Crystal record: C5H8Te3 (C2/c)

C5H8Te3 was modelled from C5H8O3 (C2/c) by replacing O by Te.

How was it computed?
HSE06+D3: hybrid DFT (VASP), gave the structure
r2SCAN+D3(BJ): meta-GGA DFT (our DFT code), relaxed for itself

Computing times, on virtual CPUs of a shared AMD EPYC server
Method | k-points | One run
HSE06+D3 (VASP) | 2×2×2 | not given
r2SCAN+D3(BJ) (our DFT code) | 3×3×3 | 59 s on 1 CPU
r2SCAN+D4 (VASP) | 3×3×3 | not given
TASK (VASP) | 3×3×3 | not given
DD-r2SCANH (VASP) | 2×2×2 | not given
One run is the wall time to compute the 32-atom cell from scratch, at fixed geometry with those k-points, plus any analysis of its bands, orbitals and charges, which differs between methods. One run of DD-r2SCANH (VASP) leaves out the run for its permittivity. Semilocal runs correct the energies, forces and stresses of HSE06+D3 (VASP) for a coarse k-mesh, and a single run's time leaves them out.

An atom moved by 1.1 Å as the cell relaxed, so its bonds may not be those that it was built with. The cell's proportions changed by 35% as it relaxed. Spin-orbit coupling is left out of the properties listed below, though the crystal holds Te. The formation energy's elemental references include diamond-cubic C. HSE06+D3 (VASP): In tests on layered crystals, this functional mostly had a layer's own lattice within 1%, but put the layers 2 to 3% too far apart. The HSE06+D3 k-mesh is coarse, which can put its gap about 0.05 eV off.

What does the calculation predict?
Method | Band gap (eV) | Formation energy (eV/atom) | Volume per atom (Å³) | Harmonic-mean electron mass (m_e)
HSE06+D3 | 1.62 | n/a | 15.74 | 1.025
r2SCAN+D3(BJ) | 1.07 | 0.101 | 15.09 | 0.995

In HSE06+D3 the gap is nearly direct. TASK in the program VASP disagrees on the harmonic-mean electron mass, giving 1.529 m_e. The hybrid DD-r2SCANH in the program VASP disagrees on the band gap, giving 2.17 eV. The machine-learned potential SevenNet-l3i5+D3(BJ) has no result, as it relaxes the crystal to another structure.

What is known of its stability?
At 0 K, rVV10 in our DFT code finds a vibration that is very soft or unstable. In r2SCAN+D3(BJ) it is unstable against its elements.

Where are the atoms?
data_C5H8Te3
_symmetry_space_group_name_H-M 'C2/c'
_symmetry_Int_Tables_number 15
_cell_length_a 11.888
_cell_length_b 8.659
_cell_length_c 9.938
_cell_angle_alpha 90
_cell_angle_beta 99.97
_cell_angle_gamma 90
loop_
_atom_site_label
_atom_site_fract_x
_atom_site_fract_y
_atom_site_fract_z
H1 0.2617 0.3612 0.2202
H2 0.1426 0.0359 0.6566
H3 0.3411 0.2629 0.3608
H4 0.4381 0.4206 0.1278
C1 0 0.4922 0.25
C2 0.3447 0.3552 0.2867
C3 0.4408 0.3314 0.2066
Te1 0 0.2596 0.25
Te2 0.4162 0.1185 0.0892